Relaxed structures: AlB2As3

In AlB2As3, one Al atom in 9 was replaced by Ge, Cd or Pb. All runs used one cell of 54 atoms, in which the atoms and the lattice relaxed.

AlB2As3 (I-4m2), relaxed in HSE06 (our DFT code):
{"group": "I-4m2", "cell": {"a": 3.549, "c": 15.659}, "sites": [["Al", "2d", 0, 0.5, 0.75], ["As", "2a", 0, 0, 0], ["As", "4e", 0, 0, 0.3519], ["B", "4f", 0, 0.5, 0.0743]]}

Ge substituting for Al in AlB2As3 (I-4m2), 1 in 9, relaxed in r2SCAN (our DFT code):
{"group": "I-4m2", "cell": {"a": 10.667, "c": 15.696}, "sites": [["Al", "8g", 0.1663, 0.1663, 0.5], ["Al", "8i", 0, 0.3348, 0.0011], ["As", "2c", 0, 0.5, 0.25], ["As", "4f", 0, 0.5, 0.602], ["As", "8h", 0.1664, 0.3336, 0.75], ["As", "8i", 0, 0.1665, 0.6016], ["As", "8i", 0, 0.1666, 0.2499], ["As", "8i", 0, 0.1699, 0.8976], ["As", "16j", 0.1665, 0.333, 0.3985], ["B", "4e", 0, 0, 0.3243], ["B", "8i", 0, 0.3331, 0.6757], ["B", "8i", 0, 0.3333, 0.3243], ["B", "16j", 0.1659, 0.1673, 0.1755], ["Ge", "2a", 0, 0, 0]]}

Ge substituting for Al in AlB2As3 (I-4m2), 1 in 9, relaxed in PBEsol (our DFT code):
{"group": "I-4m2", "cell": {"a": 10.618, "c": 15.671}, "sites": [["Al", "8g", 0.1661, 0.1661, 0.5], ["Al", "8i", 0, 0.3357, 0.0014], ["As", "2c", 0, 0.5, 0.25], ["As", "4f", 0, 0.5, 0.6033], ["As", "8h", 0.1664, 0.3336, 0.75], ["As", "8i", 0, 0.1665, 0.6026], ["As", "8i", 0, 0.1665, 0.2497], ["As", "8i", 0, 0.1706, 0.8974], ["As", "16j", 0.1662, 0.3327, 0.3976], ["B", "4e", 0, 0, 0.3238], ["B", "8i", 0, 0.3329, 0.6761], ["B", "8i", 0, 0.3331, 0.3238], ["B", "16j", 0.166, 0.1673, 0.1756], ["Ge", "2a", 0, 0, 0]]}

Ge substituting for Al in AlB2As3 (I-4m2), 1 in 9, relaxed in HSE06 (our DFT code):
{"group": "I-4m2", "cell": {"a": 10.635, "c": 15.679}, "sites": [["Al", "8g", 0.1661, 0.1661, 0.5], ["Al", "8i", 0, 0.3356, 0.0013], ["As", "2c", 0, 0.5, 0.25], ["As", "4f", 0, 0.5, 0.6028], ["As", "8h", 0.1665, 0.3335, 0.75], ["As", "8i", 0, 0.1664, 0.6022], ["As", "8i", 0, 0.1665, 0.2497], ["As", "8i", 0, 0.1701, 0.8978], ["As", "16j", 0.1662, 0.3327, 0.398], ["B", "4e", 0, 0, 0.3239], ["B", "8i", 0, 0.3329, 0.6759], ["B", "8i", 0, 0.3331, 0.324], ["B", "16j", 0.1659, 0.1674, 0.1754], ["Ge", "2a", 0, 0, 0]]}

Ge substituting for Al in AlB2As3 (I-4m2), 1 in 9, relaxed in LDA (CP2K):
{"group": "I-4m2", "cell": {"a": 10.545, "c": 15.517}, "sites": [["Al", "8g", 0.1661, 0.1661, 0.5], ["Al", "8i", 0, 0.3358, 0.0014], ["As", "2c", 0, 0.5, 0.25], ["As", "4f", 0, 0.5, 0.603], ["As", "8h", 0.1664, 0.3336, 0.75], ["As", "8i", 0, 0.1664, 0.6023], ["As", "8i", 0, 0.1665, 0.2496], ["As", "8i", 0, 0.1706, 0.8977], ["As", "16j", 0.1662, 0.3327, 0.398], ["B", "4e", 0, 0, 0.3239], ["B", "8i", 0, 0.3329, 0.676], ["B", "8i", 0, 0.3331, 0.324], ["B", "16j", 0.1659, 0.1673, 0.1753], ["Ge", "2a", 0, 0, 0]]}

Cd substituting for Al in AlB2As3 (I-4m2), 1 in 9, relaxed in r2SCAN (our DFT code):
{"group": "I-4m2", "cell": {"a": 10.639, "c": 15.847}, "sites": [["Al", "8g", 0.1676, 0.1676, 0.5], ["Al", "8i", 0, 0.3285, 0.9999], ["As", "2c", 0, 0.5, 0.25], ["As", "4f", 0, 0.5, 0.6003], ["As", "8h", 0.1666, 0.3334, 0.75], ["As", "8i", 0, 0.1671, 0.2518], ["As", "8i", 0, 0.1673, 0.6006], ["As", "8i", 0, 0.1709, 0.8917], ["As", "16j", 0.1662, 0.3315, 0.1018], ["B", "4e", 0, 0, 0.3259], ["B", "8i", 0, 0.3339, 0.6748], ["B", "8i", 0, 0.3341, 0.3254], ["B", "16j", 0.1662, 0.1673, 0.8223], ["Cd", "2a", 0, 0, 0]]}

Cd substituting for Al in AlB2As3 (I-4m2), 1 in 9, relaxed in PBEsol (our DFT code):
{"group": "I-4m2", "cell": {"a": 10.587, "c": 15.83}, "sites": [["Al", "8g", 0.1678, 0.1678, 0.5], ["Al", "8i", 0, 0.3278, 0.9999], ["As", "2c", 0, 0.5, 0.25], ["As", "4f", 0, 0.5, 0.6008], ["As", "8h", 0.1665, 0.3335, 0.75], ["As", "8i", 0, 0.1671, 0.252], ["As", "8i", 0, 0.1674, 0.6014], ["As", "8i", 0, 0.1701, 0.8909], ["As", "16j", 0.1661, 0.3314, 0.1027], ["B", "4e", 0, 0, 0.3258], ["B", "8i", 0, 0.334, 0.675], ["B", "8i", 0, 0.3343, 0.3252], ["B", "16j", 0.1664, 0.167, 0.8219], ["Cd", "2a", 0, 0, 0]]}

Cd substituting for Al in AlB2As3 (I-4m2), 1 in 9, relaxed in LDA (CP2K):
{"group": "I-4m2", "cell": {"a": 10.514, "c": 15.687}, "sites": [["Al", "8h", 0.1678, 0.3322, 0.25], ["Al", "8i", 0, 0.1722, 0.7501], ["As", "2a", 0, 0, 0], ["As", "4e", 0, 0, 0.3503], ["As", "8g", 0.1665, 0.1665, 0.5], ["As", "8i", 0, 0.3292, 0.641], ["As", "8i", 0, 0.3326, 0.3509], ["As", "8i", 0, 0.3329, 0.002], ["As", "16j", 0.1661, 0.1686, 0.8523], ["B", "4f", 0, 0.5, 0.076], ["B", "8i", 0, 0.1657, 0.0755], ["B", "8i", 0, 0.166, 0.4248], ["B", "16j", 0.1665, 0.3329, 0.572], ["Cd", "2d", 0, 0.5, 0.75]]}

Pb substituting for Al in AlB2As3 (I-4m2), 1 in 9, relaxed in r2SCAN (our DFT code):
{"group": "I-4m2", "cell": {"a": 10.704, "c": 15.802}, "sites": [["Al", "8g", 0.1671, 0.1671, 0.5], ["Al", "8i", 0, 0.3336, 0.0003], ["As", "2c", 0, 0.5, 0.25], ["As", "4f", 0, 0.5, 0.6008], ["As", "8h", 0.1666, 0.3334, 0.75], ["As", "8i", 0, 0.167, 0.2515], ["As", "8i", 0, 0.1671, 0.6008], ["As", "8i", 0, 0.1808, 0.8894], ["As", "16j", 0.1664, 0.332, 0.1016], ["B", "4e", 0, 0, 0.3257], ["B", "8i", 0, 0.3334, 0.675], ["B", "8i", 0, 0.3339, 0.3251], ["B", "16j", 0.1667, 0.1677, 0.178], ["Pb", "2a", 0, 0, 0]]}

Pb substituting for Al in AlB2As3 (I-4m2), 1 in 9, relaxed in PBEsol (our DFT code):
{"group": "I-4m2", "cell": {"a": 10.649, "c": 15.787}, "sites": [["Al", "8g", 0.1671, 0.1671, 0.5], ["Al", "8i", 0, 0.3338, 0.0007], ["As", "2c", 0, 0.5, 0.25], ["As", "4f", 0, 0.5, 0.6017], ["As", "8h", 0.1665, 0.3335, 0.75], ["As", "8i", 0, 0.167, 0.2515], ["As", "8i", 0, 0.1671, 0.6017], ["As", "8i", 0, 0.1811, 0.8888], ["As", "16j", 0.1666, 0.3322, 0.1026], ["B", "4e", 0, 0, 0.3254], ["B", "8i", 0, 0.3334, 0.6754], ["B", "8i", 0, 0.334, 0.3247], ["B", "16j", 0.1665, 0.1679, 0.1782], ["Pb", "2a", 0, 0, 0]]}

Pb substituting for Al in AlB2As3 (I-4m2), 1 in 9, relaxed in HSE06 (our DFT code):
{"group": "I-4m2", "cell": {"a": 10.669, "c": 15.792}, "sites": [["Al", "8h", 0.167, 0.333, 0.25], ["Al", "8i", 0, 0.1661, 0.7503], ["As", "2a", 0, 0, 0], ["As", "4e", 0, 0, 0.3515], ["As", "8g", 0.1666, 0.1666, 0.5], ["As", "8i", 0, 0.3196, 0.6393], ["As", "8i", 0, 0.333, 0.3514], ["As", "8i", 0, 0.3331, 0.0014], ["As", "16j", 0.1665, 0.1678, 0.852], ["B", "4f", 0, 0.5, 0.0753], ["B", "8i", 0, 0.1661, 0.0749], ["B", "8i", 0, 0.1668, 0.4253], ["B", "16j", 0.1667, 0.3322, 0.928], ["Pb", "2d", 0, 0.5, 0.75]]}

Pb substituting for Al in AlB2As3 (I-4m2), 1 in 9, relaxed in LDA (CP2K):
{"group": "I-4m2", "cell": {"a": 10.575, "c": 15.615}, "sites": [["Al", "8g", 0.1668, 0.1668, 0.5], ["Al", "8i", 0, 0.335, 0.0009], ["As", "2c", 0, 0.5, 0.25], ["As", "4f", 0, 0.5, 0.6019], ["As", "8h", 0.1665, 0.3335, 0.75], ["As", "8i", 0, 0.1668, 0.251], ["As", "8i", 0, 0.167, 0.6015], ["As", "8i", 0, 0.1803, 0.8906], ["As", "16j", 0.1668, 0.3325, 0.1021], ["B", "4e", 0, 0, 0.3252], ["B", "8i", 0, 0.3332, 0.6754], ["B", "8i", 0, 0.3337, 0.3247], ["B", "16j", 0.1665, 0.1678, 0.1775], ["Pb", "2a", 0, 0, 0]]}
